Relaxed structures: SrZn2GaSi

A uniaxial stress strained SrZn2GaSi along [100]. Positive strain is tensile. Indices refer to the conventional cell of the ordered crystal (I4mm). The atoms and the rest of the lattice relaxed, so that the only stress is the imposed one.

SrZn2GaSi (I4mm), relaxed in r2SCAN+D4 (our DFT code):
{"group": "I4mm", "cell": {"a": 4.251, "c": 10.629}, "sites": [["Ga", "2a", 0, 0, 0.6172], ["Si", "2a", 0, 0, 0.3844], ["Sr", "2a", 0, 0, 0.0004], ["Zn", "4b", 0, 0.5, 0.2528]]}

SrZn2GaSi (I4mm), relaxed in MS0 (VASP):
{"group": "I4mm", "cell": {"a": 4.267, "c": 10.648}, "sites": [["Ga", "2a", 0, 0, 0.6195], ["Si", "2a", 0, 0, 0.3849], ["Sr", "2a", 0, 0, 0.0001], ["Zn", "4b", 0, 0.5, 0.2516]]}

SrZn2GaSi (I4mm), relaxed in HSE06 (our DFT code):
{"group": "I4mm", "cell": {"a": 4.286, "c": 10.824}, "sites": [["Ga", "2a", 0, 0, 0.6159], ["Si", "2a", 0, 0, 0.386], ["Sr", "2a", 0, 0, 0.9996], ["Zn", "4b", 0, 0.5, 0.2531]]}

SrZn2GaSi (I4mm), relaxed in HSE12s (our DFT code):
{"group": "I4mm", "cell": {"a": 4.296, "c": 10.859}, "sites": [["Ga", "2a", 0, 0, 0.6155], ["Si", "2a", 0, 0, 0.3864], ["Sr", "2a", 0, 0, 0.9993], ["Zn", "4b", 0, 0.5, 0.2532]]}

SrZn2GaSi (I4mm), +0.8% uniaxial strain along [100], relaxed in r2SCAN (our DFT code):
{"group": "Imm2", "cell": {"a": 4.262, "b": 4.303, "c": 10.65}, "sites": [["Ga", "2b", 0, 0.5, 0.3826], ["Si", "2b", 0, 0.5, 0.6158], ["Sr", "2b", 0, 0.5, 0.9994], ["Zn", "2a", 0, 0, 0.2476], ["Zn", "2a", 0, 0, 0.7469]]}

SrZn2GaSi (I4mm), +0.8% uniaxial strain along [100], relaxed in PBEsol (our DFT code):
{"group": "Imm2", "cell": {"a": 4.218, "b": 4.259, "c": 10.58}, "sites": [["Ga", "2b", 0, 0.5, 0.3826], ["Si", "2b", 0, 0.5, 0.6157], ["Sr", "2b", 0, 0.5, 0], ["Zn", "2a", 0, 0, 0.2475], ["Zn", "2a", 0, 0, 0.7465]]}

SrZn2GaSi (I4mm), +0.8% uniaxial strain along [100], relaxed in r2SCAN+D4 (our DFT code):
{"group": "Imm2", "cell": {"a": 4.244, "b": 4.285, "c": 10.61}, "sites": [["Ga", "2b", 0, 0.5, 0.3827], ["Si", "2b", 0, 0.5, 0.6158], ["Sr", "2b", 0, 0.5, 0.9995], ["Zn", "2a", 0, 0, 0.2476], ["Zn", "2a", 0, 0, 0.7469]]}

SrZn2GaSi (I4mm), +0.8% uniaxial strain along [100], relaxed in MS0 (VASP):
{"group": "Imm2", "cell": {"a": 4.256, "b": 4.302, "c": 10.642}, "sites": [["Ga", "2b", 0, 0.5, 0.381], ["Si", "2b", 0, 0.5, 0.6157], ["Sr", "2b", 0, 0.5, 0.0008], ["Zn", "2a", 0, 0, 0.2498], ["Zn", "2a", 0, 0, 0.7452]]}

SrZn2GaSi (I4mm), +0.8% uniaxial strain along [100], relaxed in HSE06 (our DFT code):
{"group": "Imm2", "cell": {"a": 4.282, "b": 4.32, "c": 10.807}, "sites": [["Ga", "2b", 0, 0.5, 0.384], ["Si", "2b", 0, 0.5, 0.6142], ["Sr", "2b", 0, 0.5, 0.0003], ["Zn", "2a", 0, 0, 0.2472], ["Zn", "2a", 0, 0, 0.7468]]}

SrZn2GaSi (I4mm), +0.8% uniaxial strain along [100], relaxed in HSE12s (our DFT code):
{"group": "Imm2", "cell": {"a": 4.292, "b": 4.33, "c": 10.842}, "sites": [["Ga", "2b", 0, 0.5, 0.3844], ["Si", "2b", 0, 0.5, 0.6137], ["Sr", "2b", 0, 0.5, 0.0006], ["Zn", "2a", 0, 0, 0.2471], ["Zn", "2a", 0, 0, 0.7466]]}

SrZn2GaSi (I4mm), +1.6% uniaxial strain along [100], relaxed in r2SCAN (our DFT code):
{"group": "Imm2", "cell": {"a": 4.256, "b": 4.337, "c": 10.633}, "sites": [["Ga", "2b", 0, 0.5, 0.3825], ["Si", "2b", 0, 0.5, 0.6159], ["Sr", "2b", 0, 0.5, 0.9993], ["Zn", "2a", 0, 0, 0.2479], ["Zn", "2a", 0, 0, 0.7467]]}

SrZn2GaSi (I4mm), +1.6% uniaxial strain along [100], relaxed in PBEsol (our DFT code):
{"group": "Imm2", "cell": {"a": 4.211, "b": 4.293, "c": 10.562}, "sites": [["Ga", "2a", 0, 0, 0.3825], ["Si", "2a", 0, 0, 0.6159], ["Sr", "2a", 0, 0, 0.9999], ["Zn", "2b", 0, 0.5, 0.248], ["Zn", "2b", 0, 0.5, 0.7462]]}

SrZn2GaSi (I4mm), +1.6% uniaxial strain along [100], relaxed in r2SCAN+D4 (our DFT code):
{"group": "Imm2", "cell": {"a": 4.238, "b": 4.319, "c": 10.592}, "sites": [["Ga", "2b", 0, 0.5, 0.3826], ["Si", "2b", 0, 0.5, 0.6159], ["Sr", "2b", 0, 0.5, 0.9993], ["Zn", "2a", 0, 0, 0.2479], ["Zn", "2a", 0, 0, 0.7466]]}

SrZn2GaSi (I4mm), +1.6% uniaxial strain along [100], relaxed in MS0 (VASP):
{"group": "Imm2", "cell": {"a": 4.25, "b": 4.336, "c": 10.628}, "sites": [["Ga", "2a", 0, 0, 0.3808], ["Si", "2a", 0, 0, 0.6157], ["Sr", "2a", 0, 0, 0.0007], ["Zn", "2b", 0, 0.5, 0.2502], ["Zn", "2b", 0, 0.5, 0.745]]}

SrZn2GaSi (I4mm), +1.6% uniaxial strain along [100], relaxed in HSE06 (our DFT code):
{"group": "Imm2", "cell": {"a": 4.277, "b": 4.354, "c": 10.79}, "sites": [["Ga", "2a", 0, 0, 0.3839], ["Si", "2a", 0, 0, 0.6143], ["Sr", "2a", 0, 0, 0.0002], ["Zn", "2b", 0, 0.5, 0.2474], ["Zn", "2b", 0, 0.5, 0.7466]]}

SrZn2GaSi (I4mm), +1.6% uniaxial strain along [100], relaxed in HSE12s (our DFT code):
{"group": "Imm2", "cell": {"a": 4.287, "b": 4.364, "c": 10.826}, "sites": [["Ga", "2b", 0, 0.5, 0.3844], ["Si", "2b", 0, 0.5, 0.6138], ["Sr", "2b", 0, 0.5, 0.0005], ["Zn", "2a", 0, 0, 0.2473], ["Zn", "2a", 0, 0, 0.7465]]}

SrZn2GaSi (I4mm), +2.4% uniaxial strain along [100], relaxed in r2SCAN (our DFT code):
{"group": "Imm2", "cell": {"a": 4.25, "b": 4.371, "c": 10.615}, "sites": [["Ga", "2b", 0, 0.5, 0.3824], ["Si", "2b", 0, 0.5, 0.6161], ["Sr", "2b", 0, 0.5, 0.9992], ["Zn", "2a", 0, 0, 0.2481], ["Zn", "2a", 0, 0, 0.7466]]}

SrZn2GaSi (I4mm), +2.4% uniaxial strain along [100], relaxed in PBEsol (our DFT code):
{"group": "Imm2", "cell": {"a": 4.207, "b": 4.327, "c": 10.541}, "sites": [["Ga", "2a", 0, 0, 0.3824], ["Si", "2a", 0, 0, 0.6161], ["Sr", "2a", 0, 0, 0.9997], ["Zn", "2b", 0, 0.5, 0.2483], ["Zn", "2b", 0, 0.5, 0.7459]]}

SrZn2GaSi (I4mm), +2.4% uniaxial strain along [100], relaxed in r2SCAN+D4 (our DFT code):
{"group": "Imm2", "cell": {"a": 4.232, "b": 4.353, "c": 10.576}, "sites": [["Ga", "2a", 0, 0, 0.3825], ["Si", "2a", 0, 0, 0.616], ["Sr", "2a", 0, 0, 0.9992], ["Zn", "2b", 0, 0.5, 0.2482], ["Zn", "2b", 0, 0.5, 0.7465]]}

SrZn2GaSi (I4mm), +2.4% uniaxial strain along [100], relaxed in MS0 (VASP):
{"group": "Imm2", "cell": {"a": 4.245, "b": 4.37, "c": 10.607}, "sites": [["Ga", "2a", 0, 0, 0.3806], ["Si", "2a", 0, 0, 0.6158], ["Sr", "2a", 0, 0, 0.0004], ["Zn", "2b", 0, 0.5, 0.2503], ["Zn", "2b", 0, 0.5, 0.7452]]}

SrZn2GaSi (I4mm), +2.4% uniaxial strain along [100], relaxed in HSE06 (our DFT code):
{"group": "Imm2", "cell": {"a": 4.272, "b": 4.389, "c": 10.774}, "sites": [["Ga", "2b", 0, 0.5, 0.3839], ["Si", "2b", 0, 0.5, 0.6144], ["Sr", "2b", 0, 0.5, 0.0001], ["Zn", "2a", 0, 0, 0.2476], ["Zn", "2a", 0, 0, 0.7464]]}

SrZn2GaSi (I4mm), +2.4% uniaxial strain along [100], relaxed in HSE12s (our DFT code):
{"group": "Imm2", "cell": {"a": 4.282, "b": 4.399, "c": 10.81}, "sites": [["Ga", "2a", 0, 0, 0.3843], ["Si", "2a", 0, 0, 0.6139], ["Sr", "2a", 0, 0, 0.0004], ["Zn", "2b", 0, 0.5, 0.2475], ["Zn", "2b", 0, 0.5, 0.7463]]}

SrZn2GaSi (I4mm), +2.4% uniaxial strain along [100], other dimensions held, relaxed in r2SCAN (our DFT code):
{"group": "Imm2", "cell": {"a": 4.269, "b": 4.371, "c": 10.669}, "sites": [["Ga", "2b", 0, 0.5, 0.3824], ["Si", "2b", 0, 0.5, 0.616], ["Sr", "2b", 0, 0.5, 0.9992], ["Zn", "2a", 0, 0, 0.248], ["Zn", "2a", 0, 0, 0.7467]]}

SrZn2GaSi (I4mm), +2.4% uniaxial strain along [100], other dimensions held, relaxed in PBEsol (our DFT code):
{"group": "Imm2", "cell": {"a": 4.225, "b": 4.327, "c": 10.6}, "sites": [["Ga", "2b", 0, 0.5, 0.3824], ["Si", "2b", 0, 0.5, 0.6161], ["Sr", "2b", 0, 0.5, 0.9998], ["Zn", "2a", 0, 0, 0.2481], ["Zn", "2a", 0, 0, 0.7461]]}

SrZn2GaSi (I4mm), +2.4% uniaxial strain along [100], other dimensions held, relaxed in r2SCAN+D4 (our DFT code):
{"group": "Imm2", "cell": {"a": 4.251, "b": 4.353, "c": 10.629}, "sites": [["Ga", "2b", 0, 0.5, 0.3825], ["Si", "2b", 0, 0.5, 0.616], ["Sr", "2b", 0, 0.5, 0.9993], ["Zn", "2a", 0, 0, 0.248], ["Zn", "2a", 0, 0, 0.7466]]}

SrZn2GaSi (I4mm), +2.4% uniaxial strain along [100], other dimensions held, relaxed in MS0 (VASP):
{"group": "Imm2", "cell": {"a": 4.267, "b": 4.37, "c": 10.648}, "sites": [["Ga", "2a", 0, 0, 0.381], ["Si", "2a", 0, 0, 0.6159], ["Sr", "2a", 0, 0, 0.0002], ["Zn", "2b", 0, 0.5, 0.2502], ["Zn", "2b", 0, 0.5, 0.7451]]}

SrZn2GaSi (I4mm), +2.4% uniaxial strain along [100], other dimensions held, relaxed in HSE06 (our DFT code):
{"group": "Imm2", "cell": {"a": 4.286, "b": 4.389, "c": 10.826}, "sites": [["Ga", "2a", 0, 0, 0.3839], ["Si", "2a", 0, 0, 0.6143], ["Sr", "2a", 0, 0, 0.0002], ["Zn", "2b", 0, 0.5, 0.2475], ["Zn", "2b", 0, 0.5, 0.7465]]}

SrZn2GaSi (I4mm), +2.4% uniaxial strain along [100], other dimensions held, relaxed in HSE12s (our DFT code):
{"group": "Imm2", "cell": {"a": 4.296, "b": 4.399, "c": 10.861}, "sites": [["Ga", "2a", 0, 0, 0.3843], ["Si", "2a", 0, 0, 0.6138], ["Sr", "2a", 0, 0, 0.0005], ["Zn", "2b", 0, 0.5, 0.2473], ["Zn", "2b", 0, 0.5, 0.7464]]}
